Relaxed structures: KTbS2

In KTbS2, one Tb atom in 7 was replaced by Sr or Ce. All runs used one cell of 28 atoms, in which the atoms and the lattice relaxed.

KTbS2 (R-3m), spin-polarized, relaxed in r2SCAN:
{"group": "R-3m", "cell": {"a": 4.062, "c": 21.931}, "sites": [["K", "3a", 0, 0, 0], ["S", "6c", 0, 0, 0.2343], ["Tb", "3b", 0, 0, 0.5]]}

Sr substituting for Tb in KTbS2 (R-3m), 1 in 7, spin-polarized, relaxed in PBEsol:
{"group": "R-3", "cell": {"a": 10.68, "c": 21.694}, "sites": [["K", "3a", 0, 0, 0], ["K", "18f", 0.0522, 0.8156, 0.6653], ["S", "6c", 0, 0, 0.233], ["S", "18f", 0.0453, 0.8087, 0.9003], ["S", "18f", 0.0522, 0.7962, 0.4307], ["Sr", "3b", 0, 0, 0.5], ["Tb", "18f", 0.0469, 0.809, 0.1667]]}

Sr substituting for Tb in KTbS2 (R-3m), 1 in 7, spin-polarized, relaxed in r2SCAN:
{"group": "R-3", "cell": {"a": 10.791, "c": 21.927}, "sites": [["K", "3b", 0, 0, 0.5], ["K", "18f", 0.0523, 0.2364, 0.1653], ["S", "6c", 0, 0, 0.2672], ["S", "18f", 0.0452, 0.2366, 0.4003], ["S", "18f", 0.0523, 0.256, 0.9308], ["Sr", "3a", 0, 0, 0], ["Tb", "18f", 0.0472, 0.2382, 0.6668]]}

Ce substituting for Tb in KTbS2 (R-3m), 1 in 7, spin-polarized, relaxed in PBEsol (doubtful):
{"group": "R-3", "cell": {"a": 10.679, "c": 21.708}, "sites": [["Ce", "3a", 0, 0, 0], ["K", "3b", 0, 0, 0.5], ["K", "18f", 0.049, 0.2392, 0.1668], ["S", "6c", 0, 0, 0.2651], ["S", "18f", 0.047, 0.2378, 0.4011], ["S", "18f", 0.0483, 0.2405, 0.9321], ["Tb", "18f", 0.0455, 0.2356, 0.6667]]}
